Computed properties of K3TaNb2O9 (Amm2)

The starting structure is that of KNbO3 (P4mm), with 1/3 of the Nb replaced by Ta in one ordered arrangement.

How was it computed?
We optimised the atoms and lattice with plane-wave r2SCAN in VASP, keeping the symmetry. We then ran the hybrid HSE06@PBE (GPAW) on the result. For comparison we relaxed it with PBEsol (VASP).

Computing times, on virtual CPUs of a shared server
Method | k-points | One run
r2SCAN (VASP) | 6×5×5 | not given
r2SCAN (GPAW) | 6×5×5 | 26 min on 8 CPUs
PBEsol (VASP) | 6×5×5 | not given
revTPSS (VASP) | 6×5×5 | not given
HSE06@PBE (GPAW) | 4×3×3 | 10 min on 8 CPUs
One run is the wall time to compute the 15-atom cell from scratch, at fixed geometry with those k-points, plus any analysis of its bands, orbitals and charges, which differs between methods.

Where are the atoms?
The crystal is orthorhombic (Amm2). Its primitive cell in fractional coordinates:
a, b, c = 3.978, 9.001, 9.001 Å; α, β, γ = 143.04°, 90°, 90°
O 0.5 0.6813 0.3523
O 0 0.3466 0.1832
O 0 0.8452 0.6835
O 0.5 0.0136 0.0179
O 0 0.6813 0.8497
O 0 0.1787 0.3524
O 0.5 0.3469 0.6846
O 0 0.0125 0.5162
O 0 0.5122 0.0177
K 0.5 0.4955 0.5008
K 0.5 0.8297 0.1665
K 0.5 0.166 0.837
Nb 0 0.9847 0.9883
Nb 0 0.3173 0.6557
Ta 0 0.6536 0.3247

Ta has 6 O at 1.91 to 2.12 Å; Nb has 6 O at 1.89 to 2.15 Å.

What does the calculation predict?
Property | Method and value
Band gap (eV) | r2SCAN gives 2.45, HSE06@PBE gives 3.89, PBEsol gives 1.90
Formation energy (eV/atom) | r2SCAN gives −2.868, PBEsol gives −2.683
Volume per atom (Å³) | r2SCAN gives 12.92, PBEsol gives 12.77
Harmonic-mean electron mass (m_e) | r2SCAN gives 0.509, PBEsol gives 0.445

In r2SCAN the gap is indirect; the valence edge is mainly O p; the conduction edge is mainly Nb d and Ta d.

What is known of its stability?
At 0 K, the machine-learned potential MACE-MPA-0+D3(BJ) finds it unstable, with imaginary vibration at the zone centre (down to 85i cm⁻¹).